Computed properties of CsNa2CuTe2 (P4mm)

The starting structure is that of CsNaTe (P4/nmm), with half of the Cs replaced by Cu in one ordered arrangement.

PBEsol: plane-wave DFT (VASP), gave the structure
HSEsol: hybrid DFT (VASP), at the PBEsol geometry
PET-MAD-S 1.6+D3(BJ): machine-learned potential, relaxed for itself

Computing times, on virtual CPUs of a shared server
Method | k-points | One run
PBEsol (VASP) | 5×5×3 | 76 s on 1 CPU
r2SCAN (VASP) | 5×5×3 | 3.6 min on 2 CPUs
HSEsol (VASP) | 3×3×2 | 5.1 min on 1 CPU
PET-MAD-S 1.6+D3(BJ) | n/a | under 1 s on 1 CPU
One run is the wall time to compute the 6-atom cell from scratch, at fixed geometry with those k-points, plus any analysis of its bands, orbitals and charges, which differs between methods.

A machine-learned potential finds that this structure, once disturbed, distorts and gains at least 282 meV per atom. Spin-orbit coupling is left out of the properties listed below, though the crystal holds Te.

data_CsNa2CuTe2
_symmetry_space_group_name_H-M 'P4mm'
_symmetry_Int_Tables_number 99
_cell_length_a 5.281
_cell_length_b 5.281
_cell_length_c 7.669
_cell_angle_alpha 90
_cell_angle_beta 90
_cell_angle_gamma 90
loop_
_atom_site_label
_atom_site_fract_x
_atom_site_fract_y
_atom_site_fract_z
Na1 0 0.5 0
Cu1 0.5 0.5 0.565
Te1 0.5 0.5 0.2516
Te2 0 0 0.8177
Cs1 0 0 0.3657

At 0 K, PBEsol finds it unstable, with imaginary vibration at the zone centre (down to 59i cm⁻¹).

Property | Method and value
Band gap (eV) | PBEsol gives 0.50, HSEsol gives 1.34
Formation energy (eV/atom) | PBEsol gives −0.391, PET-MAD-S 1.6+D3(BJ) gives −0.581
Volume per atom (Å³) | PBEsol gives 35.65, PET-MAD-S 1.6+D3(BJ) gives 35.54
Harmonic-mean electron mass (m_e) | PBEsol gives 0.133

In PBEsol the gap is direct; the valence edge is mainly Te p. LDA in the program Quantum ESPRESSO disagrees on the volume per atom, giving 32.76 Å³. Local-orbital PBE+D3 in the program CP2K has no result, as it failed a test of convergence.